Relaxed structures: Li

The outermost plane of Li on both faces of a (0001) film of Li was replaced by Sc, Ag or Au. The film has 4 atoms in its cell. They relaxed, at the in-plane lattice that an earlier step gave it.

A (0001) film of Li, about 10 Å thick, relaxed in PBEsol (VASP):
4
Lattice="3.0527 0 0 -1.5264 2.6437 0 0 0 20.4833" pbc="T T F"
Li 0 1.762 6.612
Li 1.526 0.881 9.019
Li 0 1.762 11.464
Li 1.526 0.881 13.871

A (0001) film of Li, about 10 Å thick, relaxed in LDA (GPAW):
4
Lattice="3.0527 0 0 -1.5264 2.6437 0 0 0 20.4833" pbc="T T F"
Li 0 1.762 6.692
Li 1.526 0.881 9.043
Li 0 1.762 11.44
Li 1.526 0.881 13.791

A (0001) film of Li, about 10 Å thick, relaxed in r2SCAN (VASP):
4
Lattice="3.0527 0 0 -1.5264 2.6437 0 0 0 20.4833" pbc="T T F"
Li 0 1.762 6.567
Li 1.526 0.881 9.004
Li 0 1.762 11.479
Li 1.526 0.881 13.916

A (0001) film of Li, about 10 Å thick, relaxed in PBE (CP2K):
4
Lattice="3.0527 0 0 -1.5264 2.6437 0 0 0 20.4833" pbc="T T F"
Li 0 1.762 6.572
Li 1.526 0.881 9.002
Li 0 1.762 11.481
Li 1.526 0.881 13.911

A (0001) film of Li, about 10 Å thick, with Sc for the outermost Li, relaxed in PBEsol (VASP):
4
Lattice="3.0527 0 0 -1.5264 2.6437 0 0 0 20.2598" pbc="T T F"
Sc 0 1.762 6.241
Li 1.526 0.881 8.813
Li 0 1.762 11.447
Sc 1.526 0.881 14.019

A (0001) film of Li, about 10 Å thick, with Sc for the outermost Li, relaxed in LDA (GPAW):
4
Lattice="3.0527 0 0 -1.5264 2.6437 0 0 0 20.2598" pbc="T T F"
Sc 0 1.762 6.376
Li 1.526 0.881 8.871
Li 0 1.762 11.389
Sc 1.526 0.881 13.883

A (0001) film of Li, about 10 Å thick, with Sc for the outermost Li, relaxed in r2SCAN (VASP):
4
Lattice="3.0527 0 0 -1.5264 2.6437 0 0 0 20.2598" pbc="T T F"
Sc 0 1.762 6.11
Li 1.526 0.881 8.756
Li 0 1.762 11.503
Sc 1.526 0.881 14.15

A (0001) film of Li, about 10 Å thick, with Sc for the outermost Li, relaxed in PBE (CP2K):
4
Lattice="3.0527 0 0 -1.5264 2.6437 0 0 0 20.2598" pbc="T T F"
Sc 0 1.762 6.172
Li 1.526 0.881 8.809
Li 0 1.762 11.451
Sc 1.526 0.881 14.088

A (0001) film of Li, about 10 Å thick, with Ag for the outermost Li, relaxed in PBEsol (VASP):
4
Lattice="3.0527 0 0 -1.5264 2.6437 0 0 0 20.2598" pbc="T T F"
Ag 0 1.762 6.844
Li 1.526 0.881 8.859
Li 0 1.762 11.401
Ag 1.526 0.881 13.416

A (0001) film of Li, about 10 Å thick, with Ag for the outermost Li, relaxed in LDA (GPAW):
4
Lattice="3.0527 0 0 -1.5264 2.6437 0 0 0 20.2598" pbc="T T F"
Ag 0 1.762 6.928
Li 1.526 0.881 8.873
Li 0 1.762 11.386
Ag 1.526 0.881 13.332

A (0001) film of Li, about 10 Å thick, with Ag for the outermost Li, relaxed in r2SCAN (VASP):
4
Lattice="3.0527 0 0 -1.5264 2.6437 0 0 0 20.2598" pbc="T T F"
Ag 0 1.762 6.798
Li 1.526 0.881 8.847
Li 0 1.762 11.413
Ag 1.526 0.881 13.461

A (0001) film of Li, about 10 Å thick, with Ag for the outermost Li, relaxed in PBE (CP2K):
4
Lattice="3.0527 0 0 -1.5264 2.6437 0 0 0 20.2598" pbc="T T F"
Ag 0 1.762 6.782
Li 1.526 0.881 8.861
Li 0 1.762 11.399
Ag 1.526 0.881 13.478

A (0001) film of Li, about 10 Å thick, with Au for the outermost Li, relaxed in PBEsol (VASP):
4
Lattice="3.0527 0 0 -1.5264 2.6437 0 0 0 20.2598" pbc="T T F"
Au 0 1.762 6.908
Li 1.526 0.881 8.797
Li 0 1.762 11.463
Au 1.526 0.881 13.352

A (0001) film of Li, about 10 Å thick, with Au for the outermost Li, relaxed in LDA (GPAW):
4
Lattice="3.0527 0 0 -1.5264 2.6437 0 0 0 20.2598" pbc="T T F"
Au 0 1.762 6.967
Li 1.526 0.881 8.81
Li 0 1.762 11.45
Au 1.526 0.881 13.293

A (0001) film of Li, about 10 Å thick, with Au for the outermost Li, relaxed in r2SCAN (VASP):
4
Lattice="3.0527 0 0 -1.5264 2.6437 0 0 0 20.2598" pbc="T T F"
Au 0 1.762 6.882
Li 1.526 0.881 8.784
Li 0 1.762 11.476
Au 1.526 0.881 13.378

A (0001) film of Li, about 10 Å thick, with Au for the outermost Li, relaxed in PBE (CP2K):
4
Lattice="3.0527 0 0 -1.5264 2.6437 0 0 0 20.2598" pbc="T T F"
Au 0 1.762 6.862
Li 1.526 0.881 8.804
Li 0 1.762 11.456
Au 1.526 0.881 13.398
